Relaxed structures: Ni3Sn

In Ni3Sn, one Ni atom in 24 was replaced by Ga, Ge or Ag. All runs used one cell of 32 atoms, in which the atoms and the lattice relaxed.

Ga substituting for Ni in Ni3Sn (Pm-3m), 1 in 24, relaxed in r2SCAN:
{"group": "P4/mmm", "cell": {"a": 7.463, "c": 7.292}, "sites": [["Ga", "1a", 0, 0, 0], ["Ni", "1b", 0, 0, 0.5], ["Ni", "1c", 0.5, 0.5, 0], ["Ni", "1d", 0.5, 0.5, 0.5], ["Ni", "2e", 0, 0.5, 0.5], ["Ni", "2f", 0, 0.5, 0], ["Ni", "8s", 0, 0.2496, 0.2421], ["Ni", "8t", 0.2489, 0.5, 0.2557], ["Sn", "4j", 0.2617, 0.2617, 0], ["Sn", "4k", 0.2466, 0.2466, 0.5]]}

Ga substituting for Ni in Ni3Sn (Pm-3m), 1 in 24, relaxed in PBEsol:
{"group": "P4/mmm", "cell": {"a": 7.44, "c": 7.271}, "sites": [["Ga", "1a", 0, 0, 0], ["Ni", "1b", 0, 0, 0.5], ["Ni", "1c", 0.5, 0.5, 0], ["Ni", "1d", 0.5, 0.5, 0.5], ["Ni", "2e", 0, 0.5, 0.5], ["Ni", "2f", 0, 0.5, 0], ["Ni", "8s", 0, 0.2497, 0.2423], ["Ni", "8t", 0.2489, 0.5, 0.2557], ["Sn", "4j", 0.2616, 0.2616, 0], ["Sn", "4k", 0.2466, 0.2466, 0.5]]}

Ga substituting for Ni in Ni3Sn (Pm-3m), 1 in 24, relaxed in r2SCAN+rVV10:
{"group": "P4/mmm", "cell": {"a": 7.436, "c": 7.266}, "sites": [["Ga", "1a", 0, 0, 0], ["Ni", "1b", 0, 0, 0.5], ["Ni", "1c", 0.5, 0.5, 0], ["Ni", "1d", 0.5, 0.5, 0.5], ["Ni", "2e", 0, 0.5, 0.5], ["Ni", "2f", 0, 0.5, 0], ["Ni", "8s", 0, 0.2496, 0.2422], ["Ni", "8t", 0.2489, 0.5, 0.2557], ["Sn", "4j", 0.2615, 0.2615, 0], ["Sn", "4k", 0.2466, 0.2466, 0.5]]}

Ge substituting for Ni in Ni3Sn (Pm-3m), 1 in 24, relaxed in r2SCAN:
{"group": "P4/mmm", "cell": {"a": 7.485, "c": 7.267}, "sites": [["Ge", "1a", 0, 0, 0], ["Ni", "1b", 0, 0, 0.5], ["Ni", "1c", 0.5, 0.5, 0], ["Ni", "1d", 0.5, 0.5, 0.5], ["Ni", "2e", 0, 0.5, 0.5], ["Ni", "2f", 0, 0.5, 0], ["Ni", "8s", 0, 0.248, 0.2389], ["Ni", "8t", 0.2485, 0.5, 0.2573], ["Sn", "4j", 0.2643, 0.2643, 0], ["Sn", "4k", 0.2457, 0.2457, 0.5]]}

Ge substituting for Ni in Ni3Sn (Pm-3m), 1 in 24, relaxed in PBEsol:
{"group": "P4/mmm", "cell": {"a": 7.46, "c": 7.249}, "sites": [["Ge", "1a", 0, 0, 0], ["Ni", "1b", 0, 0, 0.5], ["Ni", "1c", 0.5, 0.5, 0], ["Ni", "1d", 0.5, 0.5, 0.5], ["Ni", "2e", 0, 0.5, 0.5], ["Ni", "2f", 0, 0.5, 0], ["Ni", "8s", 0, 0.2481, 0.2394], ["Ni", "8t", 0.2485, 0.5, 0.2572], ["Sn", "4j", 0.264, 0.264, 0], ["Sn", "4k", 0.2458, 0.2458, 0.5]]}

Ge substituting for Ni in Ni3Sn (Pm-3m), 1 in 24, relaxed in r2SCAN+rVV10:
{"group": "P4/mmm", "cell": {"a": 7.457, "c": 7.241}, "sites": [["Ge", "1a", 0, 0, 0], ["Ni", "1b", 0, 0, 0.5], ["Ni", "1c", 0.5, 0.5, 0], ["Ni", "1d", 0.5, 0.5, 0.5], ["Ni", "2e", 0, 0.5, 0.5], ["Ni", "2f", 0, 0.5, 0], ["Ni", "8s", 0, 0.2481, 0.2392], ["Ni", "8t", 0.2485, 0.5, 0.2572], ["Sn", "4j", 0.2641, 0.2641, 0], ["Sn", "4k", 0.2457, 0.2457, 0.5]]}

Ag substituting for Ni in Ni3Sn (Pm-3m), 1 in 24, relaxed in r2SCAN:
{"group": "P4/mmm", "cell": {"a": 7.455, "c": 7.354}, "sites": [["Ag", "1a", 0, 0, 0], ["Ni", "1b", 0, 0, 0.5], ["Ni", "1c", 0.5, 0.5, 0], ["Ni", "1d", 0.5, 0.5, 0.5], ["Ni", "2e", 0, 0.5, 0.5], ["Ni", "2f", 0, 0.5, 0], ["Ni", "8s", 0, 0.2572, 0.2518], ["Ni", "8t", 0.2506, 0.5, 0.2532], ["Sn", "4j", 0.258, 0.258, 0], ["Sn", "4k", 0.2489, 0.2489, 0.5]]}

Ag substituting for Ni in Ni3Sn (Pm-3m), 1 in 24, relaxed in PBEsol:
{"group": "P4/mmm", "cell": {"a": 7.43, "c": 7.333}, "sites": [["Ag", "1a", 0, 0, 0], ["Ni", "1b", 0, 0, 0.5], ["Ni", "1c", 0.5, 0.5, 0], ["Ni", "1d", 0.5, 0.5, 0.5], ["Ni", "2e", 0, 0.5, 0.5], ["Ni", "2f", 0, 0.5, 0], ["Ni", "8s", 0, 0.2569, 0.2517], ["Ni", "8t", 0.2505, 0.5, 0.253], ["Sn", "4j", 0.2577, 0.2577, 0], ["Sn", "4k", 0.249, 0.249, 0.5]]}

Ag substituting for Ni in Ni3Sn (Pm-3m), 1 in 24, relaxed in r2SCAN+rVV10:
{"group": "P4/mmm", "cell": {"a": 7.427, "c": 7.327}, "sites": [["Ag", "1a", 0, 0, 0], ["Ni", "1b", 0, 0, 0.5], ["Ni", "1c", 0.5, 0.5, 0], ["Ni", "1d", 0.5, 0.5, 0.5], ["Ni", "2e", 0, 0.5, 0.5], ["Ni", "2f", 0, 0.5, 0], ["Ni", "8s", 0, 0.257, 0.2517], ["Ni", "8t", 0.2506, 0.5, 0.2531], ["Sn", "4j", 0.2579, 0.2579, 0], ["Sn", "4k", 0.2489, 0.2489, 0.5]]}
